Relaxed structures: BaSrNi2Zn2Ge4

Hydrostatic pressure was applied to BaSrNi2Zn2Ge4. The atoms and the lattice relaxed at each pressure.

BaSrNi2Zn2Ge4 (C222), relaxed in r2SCAN:
{"group": "C222", "cell": {"a": 6.016, "b": 10.653, "c": 6.068}, "sites": [["Ba", "2a", 0, 0, 0], ["Ge", "4g", 0, 0.3658, 0], ["Ge", "4h", 0, 0.1269, 0.5], ["Ni", "4k", 0.25, 0.25, 0.2589], ["Sr", "2c", 0, 0.5, 0.5], ["Zn", "4k", 0.25, 0.25, 0.7409]]}

BaSrNi2Zn2Ge4 (C222), at 4 GPa, relaxed in r2SCAN:
{"group": "C222", "cell": {"a": 5.95, "b": 10.407, "c": 5.971}, "sites": [["Ba", "2a", 0, 0, 0], ["Ge", "4g", 0, 0.3699, 0], ["Ge", "4h", 0, 0.1259, 0.5], ["Ni", "4k", 0.25, 0.25, 0.2568], ["Sr", "2c", 0, 0.5, 0.5], ["Zn", "4k", 0.25, 0.25, 0.7437]]}

BaSrNi2Zn2Ge4 (C222), at 4 GPa, relaxed in PBEsol:
{"group": "C222", "cell": {"a": 5.901, "b": 10.311, "c": 5.912}, "sites": [["Ba", "2a", 0, 0, 0], ["Ge", "4g", 0, 0.3714, 0], ["Ge", "4h", 0, 0.1253, 0.5], ["Ni", "4k", 0.25, 0.25, 0.2555], ["Sr", "2c", 0, 0.5, 0.5], ["Zn", "4k", 0.25, 0.25, 0.7445]]}

BaSrNi2Zn2Ge4 (C222), at 4 GPa, relaxed in HSE06:
{"group": "C222", "cell": {"a": 5.962, "b": 10.354, "c": 6.004}, "sites": [["Ba", "2a", 0, 0, 0], ["Ge", "4g", 0, 0.3713, 0], ["Ge", "4h", 0, 0.1242, 0.5], ["Ni", "4k", 0.25, 0.25, 0.2583], ["Sr", "2c", 0, 0.5, 0.5], ["Zn", "4k", 0.25, 0.25, 0.7433]]}

BaSrNi2Zn2Ge4 (C222), at 8 GPa, relaxed in r2SCAN:
{"group": "C222", "cell": {"a": 5.883, "b": 10.251, "c": 5.893}, "sites": [["Ba", "2a", 0, 0, 0], ["Ge", "4g", 0, 0.3716, 0], ["Ge", "4h", 0, 0.1251, 0.5], ["Ni", "4k", 0.25, 0.25, 0.2561], ["Sr", "2c", 0, 0.5, 0.5], ["Zn", "4k", 0.25, 0.25, 0.7443]]}

BaSrNi2Zn2Ge4 (C222), at 8 GPa, relaxed in PBEsol:
{"group": "C222", "cell": {"a": 5.832, "b": 10.175, "c": 5.834}, "sites": [["Ba", "2a", 0, 0, 0], ["Ge", "4g", 0, 0.3727, 0], ["Ge", "4h", 0, 0.1245, 0.5], ["Ni", "4k", 0.25, 0.25, 0.255], ["Sr", "2c", 0, 0.5, 0.5], ["Zn", "4k", 0.25, 0.25, 0.745]]}

BaSrNi2Zn2Ge4 (C222), at 8 GPa, relaxed in HSE06:
{"group": "C222", "cell": {"a": 5.89, "b": 10.215, "c": 5.918}, "sites": [["Ba", "2a", 0, 0, 0], ["Ge", "4g", 0, 0.3727, 0], ["Ge", "4h", 0, 0.1236, 0.5], ["Ni", "4k", 0.25, 0.25, 0.2571], ["Sr", "2c", 0, 0.5, 0.5], ["Zn", "4k", 0.25, 0.25, 0.7441]]}

BaSrNi2Zn2Ge4 (C222), at 12 GPa, relaxed in r2SCAN:
{"group": "C222", "cell": {"a": 5.823, "b": 10.128, "c": 5.826}, "sites": [["Ba", "2a", 0, 0, 0], ["Ge", "4g", 0, 0.3727, 0], ["Ge", "4h", 0, 0.1244, 0.5], ["Ni", "4k", 0.25, 0.25, 0.2555], ["Sr", "2c", 0, 0.5, 0.5], ["Zn", "4k", 0.25, 0.25, 0.7447]]}

BaSrNi2Zn2Ge4 (C222), at 12 GPa, relaxed in PBEsol:
{"group": "C222", "cell": {"a": 5.772, "b": 10.063, "c": 5.769}, "sites": [["Ba", "2a", 0, 0, 0], ["Ge", "4g", 0, 0.3736, 0], ["Ge", "4h", 0, 0.1238, 0.5], ["Ni", "4k", 0.25, 0.25, 0.2546], ["Sr", "2c", 0, 0.5, 0.5], ["Zn", "4k", 0.25, 0.25, 0.7452]]}

BaSrNi2Zn2Ge4 (C222), at 12 GPa, relaxed in HSE06:
{"group": "C222", "cell": {"a": 5.827, "b": 10.107, "c": 5.843}, "sites": [["Ba", "2a", 0, 0, 0], ["Ge", "4g", 0, 0.3737, 0], ["Ge", "4h", 0, 0.1231, 0.5], ["Ni", "4k", 0.25, 0.25, 0.2563], ["Sr", "2c", 0, 0.5, 0.5], ["Zn", "4k", 0.25, 0.25, 0.7446]]}
